Relaxed structures: Ca3NiIn3Ge2

Films of Ca3NiIn3Ge2 with (10-10) faces were cut to different thicknesses. Each has the bulk's composition, and bare surfaces. Indices refer to the conventional cell of the ordered crystal (P-62m). The in-plane lattice was held at the bulk's, and all atoms relaxed.

Ca3NiIn3Ge2 (P-62m), relaxed in PBEsol:
{"group": "P-62m", "cell": {"a": 7.267, "c": 4.282}, "sites": [["Ca", "3f", 0, 0.413, 0], ["Ge", "2d", "1/3", "2/3", 0.5], ["In", "3g", 0, 0.7597, 0.5], ["Ni", "1a", 0, 0, 0]]}

Ca3NiIn3Ge2 (P-62m), relaxed in r2SCAN+rVV10:
{"group": "P-62m", "cell": {"a": 7.292, "c": 4.306}, "sites": [["Ca", "3f", 0, 0.4134, 0], ["Ge", "2d", "1/3", "2/3", 0.5], ["In", "3g", 0, 0.7599, 0.5], ["Ni", "1a", 0, 0, 0]]}

The (10-10) surface of Ca3NiIn3Ge2 (P-62m), 6.3 Å film, relaxed in r2SCAN:
9
Lattice="7.3258 0 0 0 4.3274 0 0 0 18.1984" pbc="T T F"
Ca 2.12 0 6.504
Ge 0.034 2.164 6.84
In 4.613 2.164 7.545
Ni 3.637 0 9.099
Ca 6.661 0 9.099
In 1.808 2.164 9.099
In 4.613 2.164 10.653
Ge 0.034 2.164 11.358
Ca 2.12 0 11.694

The (10-10) surface of Ca3NiIn3Ge2 (P-62m), 6.3 Å film, relaxed in PBEsol:
9
Lattice="7.2675 0 0 0 4.2822 0 0 0 18.1984" pbc="T T F"
Ca 2.128 0 6.534
Ge 0.028 2.141 6.837
In 4.565 2.141 7.553
Ni 3.603 0 9.099
Ca 6.602 0 9.099
In 1.79 2.141 9.099
In 4.565 2.141 10.645
Ge 0.028 2.141 11.362
Ca 2.128 0 11.664

The (10-10) surface of Ca3NiIn3Ge2 (P-62m), 6.3 Å film, relaxed in r2SCAN+rVV10:
9
Lattice="7.2922 0 0 0 4.3058 0 0 0 18.1984" pbc="T T F"
Ca 2.12 0 6.5
Ge 0.027 2.153 6.841
In 4.589 2.153 7.552
Ni 3.614 0 9.099
Ca 6.633 0 9.099
In 1.803 2.153 9.099
In 4.589 2.153 10.646
Ge 0.027 2.153 11.357
Ca 2.12 0 11.699

The (10-10) surface of Ca3NiIn3Ge2 (P-62m), 12.6 Å film, relaxed in r2SCAN:
18
Lattice="7.3258 0 0 0 4.3274 0 0 0 24.4923" pbc="T T F"
Ca 2.087 0 6.521
Ge 0.045 2.164 6.936
In 4.624 2.164 7.527
Ni 3.639 0 9.07
Ca 6.688 0 9.082
In 1.871 2.164 9.064
In 4.538 2.164 10.569
Ge 7.325 2.164 11.256
Ca 2.15 0 11.67
Ca 5.813 0 12.822
Ge 3.662 2.164 13.236
In 0.876 2.164 13.923
Ca 3.025 0 15.41
Ni 7.302 0 15.422
In 5.533 2.164 15.428
In 0.961 2.164 16.965
Ge 3.708 2.164 17.556
Ca 5.75 0 17.971

The (10-10) surface of Ca3NiIn3Ge2 (P-62m), 12.6 Å film, relaxed in PBEsol:
18
Lattice="7.2675 0 0 0 4.2822 0 0 0 24.4923" pbc="T T F"
Ca 2.1 0 6.568
Ge 0.041 2.141 6.952
In 4.575 2.141 7.546
Ni 3.607 0 9.097
Ca 6.627 0 9.102
In 1.852 2.141 9.089
In 4.504 2.141 10.582
Ge 7.265 2.141 11.258
Ca 2.133 0 11.676
Ca 5.766 0 12.816
Ge 3.631 2.141 13.235
In 0.87 2.141 13.91
Ca 2.993 0 15.39
Ni 7.241 0 15.396
In 5.486 2.141 15.403
In 0.942 2.141 16.946
Ge 3.675 2.141 17.541
Ca 5.733 0 17.924

The (10-10) surface of Ca3NiIn3Ge2 (P-62m), 12.6 Å film, relaxed in r2SCAN+rVV10:
18
Lattice="7.2922 0 0 0 4.3058 0 0 0 24.4923" pbc="T T F"
Ca 2.087 0 6.53
Ge 0.04 2.153 6.947
In 4.601 2.153 7.546
Ni 3.62 0 9.084
Ca 6.658 0 9.095
In 1.862 2.153 9.076
In 4.518 2.153 10.578
Ge 7.29 2.153 11.258
Ca 2.139 0 11.673
Ca 5.785 0 12.82
Ge 3.643 2.153 13.235
In 0.872 2.153 13.914
Ca 3.012 0 15.397
Ni 7.266 0 15.408
In 5.508 2.153 15.416
In 0.955 2.153 16.946
Ge 3.686 2.153 17.545
Ca 5.733 0 17.963

The (10-10) surface of Ca3NiIn3Ge2 (P-62m), 18.9 Å film, relaxed in r2SCAN:
27
Lattice="7.3258 0 0 0 4.3274 0 0 0 30.7861" pbc="T T F"
Ca 2.096 0 6.483
Ge 0.048 2.164 6.906
In 4.606 2.164 7.463
Ca 6.681 0 9.038
In 1.868 2.164 9.038
Ni 3.639 0 9.066
In 4.539 2.164 10.537
Ge 0.002 2.164 11.197
Ca 2.139 0 11.669
Ca 5.822 0 12.781
Ge 3.664 2.164 13.254
In 0.881 2.164 13.869
Ni 0.006 0 15.393
Ca 3.025 0 15.393
In 5.583 2.164 15.393
In 0.881 2.164 16.917
Ge 3.664 2.164 17.532
Ca 5.822 0 18.005
Ca 2.139 0 19.118
Ge 0.002 2.164 19.589
In 4.539 2.164 20.249
Ni 3.639 0 21.72
Ca 6.681 0 21.748
In 1.868 2.164 21.748
In 4.606 2.164 23.323
Ge 0.048 2.164 23.88
Ca 2.096 0 24.303

The (10-10) surface of Ca3NiIn3Ge2 (P-62m), 18.9 Å film, relaxed in PBEsol:
27
Lattice="7.2675 0 0 0 4.2822 0 0 0 30.7861" pbc="T T F"
Ca 2.106 0 6.555
Ge 0.042 2.141 6.947
In 4.56 2.141 7.513
Ni 3.608 0 9.113
Ca 6.622 0 9.083
In 1.852 2.141 9.085
In 4.504 2.141 10.575
Ge 0.001 2.141 11.225
Ca 2.124 0 11.694
Ca 5.776 0 12.801
Ge 3.635 2.141 13.273
In 0.874 2.141 13.878
Ni 0.006 0 15.393
Ca 2.996 0 15.393
In 5.533 2.141 15.393
In 0.874 2.141 16.908
Ge 3.635 2.141 17.513
Ca 5.776 0 17.985
Ca 2.124 0 19.092
Ge 0.001 2.141 19.561
In 4.504 2.141 20.211
Ni 3.608 0 21.673
Ca 6.622 0 21.703
In 1.852 2.141 21.701
In 4.56 2.141 23.273
Ge 0.042 2.141 23.839
Ca 2.106 0 24.231

The (10-10) surface of Ca3NiIn3Ge2 (P-62m), 18.9 Å film, relaxed in r2SCAN+rVV10:
27
Lattice="7.2922 0 0 0 4.3058 0 0 0 30.7861" pbc="T T F"
Ca 2.097 0 6.504
Ge 0.042 2.153 6.93
In 4.583 2.153 7.497
Ni 3.621 0 9.094
Ca 6.65 0 9.065
In 1.86 2.153 9.063
In 4.519 2.153 10.561
Ge 0.001 2.153 11.213
Ca 2.129 0 11.685
Ca 5.795 0 12.792
Ge 3.647 2.153 13.264
In 0.877 2.153 13.875
Ni 0.006 0 15.393
Ca 3.011 0 15.393
In 5.555 2.153 15.393
In 0.877 2.153 16.911
Ge 3.647 2.153 17.522
Ca 5.795 0 17.994
Ca 2.129 0 19.101
Ge 0.001 2.153 19.573
In 4.519 2.153 20.225
Ni 3.621 0 21.693
Ca 6.65 0 21.721
In 1.86 2.153 21.723
In 4.583 2.153 23.289
Ge 0.042 2.153 23.856
Ca 2.097 0 24.282
